Relaxed structures: USb2O6

Sheets with different numbers of (001) layers were taken from layered USb2O6, stacked as in the bulk. Each sheet stands free in vacuum, and its atoms and in-plane lattice relaxed.

USb2O6 (C2/m), relaxed in r2SCAN+D3(BJ):
{"group": "C2/m", "cell": {"a": 13.568, "b": 3.978, "c": 5.09, "beta": 103.95}, "sites": [["O", "4i", 0.0683, 0.5, 0.8736], ["O", "4i", 0.0835, 0, 0.3371], ["O", "4i", 0.1966, 0, 0.9039], ["Sb", "4i", 0.1916, 0.5, 0.7379], ["U", "2a", 0, 0, 0]]}

USb2O6 (C2/m), relaxed in r2SCAN+D4:
{"group": "C2/m", "cell": {"a": 13.576, "b": 3.981, "c": 5.106, "beta": 104.03}, "sites": [["O", "4i", 0.0683, 0.5, 0.8742], ["O", "4i", 0.0835, 0, 0.3361], ["O", "4i", 0.1967, 0, 0.904], ["Sb", "4i", 0.1915, 0.5, 0.7388], ["U", "2a", 0, 0, 0]]}

A sheet of USb2O6 (C2/m), 1 layer, relaxed in r2SCAN+D3(BJ):
9
Lattice="6.9558 -0.0264 0 -1.1417 3.8447 0 0 0 16.399" pbc="T T F"
O 0.775 0.23 6.601
Sb 3.581 1.063 6.899
O 5.35 1.589 7.52
O 3.124 3.02 7.666
U 0 0 8.2
O 2.69 0.799 8.733
O 0.464 2.23 8.879
Sb 2.233 2.755 9.5
O 5.039 3.588 9.798

A sheet of USb2O6 (C2/m), 1 layer, relaxed in rVV10:
9
Lattice="6.9432 -0.0579 0 -1.1568 3.8958 0 0 0 16.399" pbc="T T F"
O 0.854 0.254 6.595
Sb 3.541 1.051 6.852
O 5.364 1.593 7.451
O 3.107 3.042 7.637
U 0 0 8.2
O 2.679 0.796 8.762
O 0.422 2.245 8.948
Sb 2.246 2.786 9.547
O 4.933 3.584 9.804

A sheet of USb2O6 (C2/m), 1 layer, relaxed in r2SCAN+D4:
9
Lattice="6.9566 -0.026 0 -1.1416 3.8445 0 0 0 16.399" pbc="T T F"
O 0.777 0.231 6.602
Sb 3.582 1.064 6.899
O 5.35 1.589 7.52
O 3.124 3.019 7.666
U 0 0 8.2
O 2.691 0.799 8.733
O 0.465 2.23 8.879
Sb 2.233 2.755 9.5
O 5.038 3.588 9.797

A sheet of USb2O6 (C2/m), 2 layers, relaxed in r2SCAN+D3(BJ):
18
Lattice="7.0218 -0.0016 0 -1.1388 3.8351 0 0 0 21.4254" pbc="T T F"
O 0.724 0.215 6.631
Sb 3.687 1.095 6.948
O 5.425 1.611 7.675
O 3.225 3.044 7.702
U 0.045 0.013 8.271
O 2.692 0.799 8.701
O 0.492 2.233 8.926
Sb 2.262 2.758 9.536
O 5.22 3.636 9.933
O 1.968 0.584 11.492
Sb 4.926 1.463 11.889
O -0.326 1.99 12.499
O 4.496 3.422 12.724
U 1.26 0.374 13.154
O 3.962 1.177 13.723
O 1.762 2.61 13.75
Sb 3.5 3.126 14.478
O 0.58 0.172 14.794

A sheet of USb2O6 (C2/m), 2 layers, relaxed in rVV10:
18
Lattice="7.0077 -0.0349 0 -1.1547 3.8886 0 0 0 21.4254" pbc="T T F"
O 0.713 0.212 6.556
Sb 3.551 1.055 6.861
O 5.354 1.59 7.542
O 3.139 3.048 7.641
U 5.809 3.841 8.206
O 2.578 0.766 8.681
O 0.355 2.221 8.946
Sb 2.17 2.76 9.553
O 5.047 3.614 9.896
O 2.106 0.625 11.529
Sb 4.984 1.48 11.872
O -0.21 2.053 12.479
O 4.575 3.474 12.744
U 1.344 0.399 13.219
O 4.014 1.192 13.785
O 1.799 2.65 13.883
Sb 3.602 3.185 14.564
O 0.587 0.174 14.869

A sheet of USb2O6 (C2/m), 2 layers, relaxed in r2SCAN+D4:
18
Lattice="7.0255 -0.0006 0 -1.1389 3.8354 0 0 0 21.4254" pbc="T T F"
O 0.724 0.215 6.634
Sb 3.689 1.095 6.949
O 5.427 1.611 7.677
O 3.226 3.045 7.703
U 0.043 0.013 8.273
O 2.693 0.8 8.702
O 0.491 2.233 8.928
Sb 2.262 2.758 9.537
O 5.221 3.637 9.934
O 1.971 0.585 11.491
Sb 4.93 1.464 11.889
O -0.325 1.99 12.498
O 4.499 3.423 12.723
U 1.262 0.375 13.152
O 3.966 1.178 13.722
O 1.765 2.611 13.748
Sb 3.503 3.127 14.476
O 0.582 0.173 14.792
